Relaxed structures: YMn2GeSi

Films of YMn2GeSi with (100) faces were cut to different thicknesses. Each has the bulk's composition, and bare surfaces. The in-plane lattice was held at the bulk's, and all atoms relaxed.

The (100) surface of YMn2GeSi (I4mm), 3.9 Å film, spin-polarized, relaxed in PBEsol:
10
Lattice="10.4374 0 0 0 3.8641 0 0 0 14.9319" pbc="T T F"
Ge 1.291 1.932 6.096
Si 9.085 1.932 6.322
Mn 2.661 0 6.49
Mn 7.873 0 6.727
Y 5.308 1.932 6.992
Y 0.089 0 7.94
Mn 2.654 1.932 8.205
Mn 7.879 1.932 8.442
Si 3.866 0 8.609
Ge 6.51 0 8.836

The (100) surface of YMn2GeSi (I4mm), 5.8 Å film, spin-polarized, relaxed in PBEsol:
15
Lattice="10.4374 0 0 0 3.8641 0 0 0 16.8638" pbc="T T F"
Ge 1.269 1.932 6.403
Si 9.215 1.932 6.496
Mn 2.639 0 6.613
Y 5.166 1.932 6.581
Mn 7.934 0 6.65
Y 0.049 0 8.432
Si 3.997 0 8.432
Ge 6.393 0 8.432
Mn 2.684 1.932 8.432
Mn 7.863 1.932 8.432
Mn 7.934 0 10.214
Mn 2.639 0 10.25
Y 5.166 1.932 10.283
Si 9.215 1.932 10.368
Ge 1.269 1.932 10.461

The (100) surface of YMn2GeSi (I4mm), 7.7 Å film, spin-polarized, relaxed in PBEsol:
20
Lattice="10.4374 0 0 0 3.8641 0 0 0 18.7957" pbc="T T F"
Ge 1.302 1.932 6.367
Si 9.179 1.932 6.425
Mn 7.888 0 6.617
Mn 2.665 0 6.655
Y 5.179 1.932 6.703
Y 0.018 0 8.301
Mn 2.708 1.932 8.429
Mn 7.849 1.932 8.393
Ge 6.436 0 8.537
Si 3.991 0 8.568
Si 9.21 1.932 10.228
Ge 1.218 1.932 10.259
Mn 2.631 0 10.403
Mn 7.927 0 10.367
Y 5.236 1.932 10.495
Y 10.397 0 12.093
Mn 7.884 1.932 12.14
Mn 2.67 1.932 12.178
Si 3.96 0 12.371
Ge 6.52 0 12.429
